CaLiSeF (P4/nmm)

CaLiSeF was derived from SrCuSeF (P4/nmm) by replacing Cu by Li, then replacing Sr by Ca.

How was it computed?
We optimised the atoms and lattice with plane-wave PBEsol in VASP, keeping the symmetry. For comparison we relaxed it with the hybrid HSE06 (VASP), the machine-learned potential PET-MAD-S 1.6 and r2SCAN (VASP).

Computing times, on virtual CPUs of a shared Intel Xeon server
Method | k-points | One run
PBEsol (VASP) | 7×7×3 | 66 s on 1 CPU
r2SCAN (VASP) | 7×7×3 | 3.8 min on 1 CPU
r2SCAN-L (VASP) | 7×7×3 | 2.5 min on 1 CPU
DD-PBE0 (VASP) | 4×4×2 | 77 s on 8 CPUs
HSE06 (VASP) | 4×4×2 | 90 s on 12 CPUs
RPA@r2SCAN (VASP) | n/a | 57 min on 16 CPUs
PET-MAD-S 1.6 | n/a | under 1 s on 1 CPU
One run is the wall time to compute the 8-atom cell from scratch, at fixed geometry with those k-points, plus any analysis of its bands, orbitals and charges, which differs between methods. One run of DD-PBE0 (VASP) leaves out the run for its permittivity. Semilocal runs correct the energies, forces and stresses of HSE06 (VASP) for a coarse k-mesh, and a single run's time leaves them out. The RPA's time for a cell covers about twenty starts of its program, on the primitive cell and several k-meshes, which count as one run.

The HSE06 k-mesh is coarse, which can put its gap about 0.05 eV off.

What does the calculation predict?
Property | PBEsol | HSE06 | PET-MAD-S 1.6 | r2SCAN
Band gap (eV) | 2.98 | 4.01 | n/a | 3.61
Formation energy (eV/atom) | −2.452 | −2.583 | −2.698 | −2.700
Volume per atom (Å³) | 16.65 | 17.10 | 17.13 | 17.02
Mean static permittivity | 12.1 | n/a | n/a | n/a
Bulk modulus (GPa) | 55 | n/a | 51 | n/a
Harmonic-mean electron mass (m_e) | 0.420 | 0.408 | n/a | 0.446
Long-wavelength refractive index | 2.11 | n/a | n/a | n/a
Shear modulus (GPa) | 34 | n/a | 30 | n/a
Debye temperature from elasticity (K) | 395 | n/a | 374 | n/a
Highest TO phonon at Γ (cm⁻¹) | 453 | n/a | 443 | n/a

In PBEsol the gap is nearly direct; the valence edge is mainly Se p.

What is known of its stability?
At 0 K, PBEsol finds no imaginary vibration at the zone centre. The RPA's numerical error is about 5 meV per atom in a crystal with a clear gap and 15 in one without, or at times three times that, so it doesn't resolve smaller differences. In RPA@r2SCAN (VASP), at the PBEsol geometry and so with some strain energy, this crystal's formation energy from the elements is −2.663 eV/atom.

Where are the atoms?
Tetragonal, P4/nmm (No. 129, origin choice 1), with a = 3.903 Å, c = 8.742 Å
F 2b (0, 0, 1/2)
Li 2a (0, 0, 0)
Se 2c (0, 1/2, 0.182)
Ca 2c (1/2, 0, 0.354)

Ca has 4 F at 2.33 Å.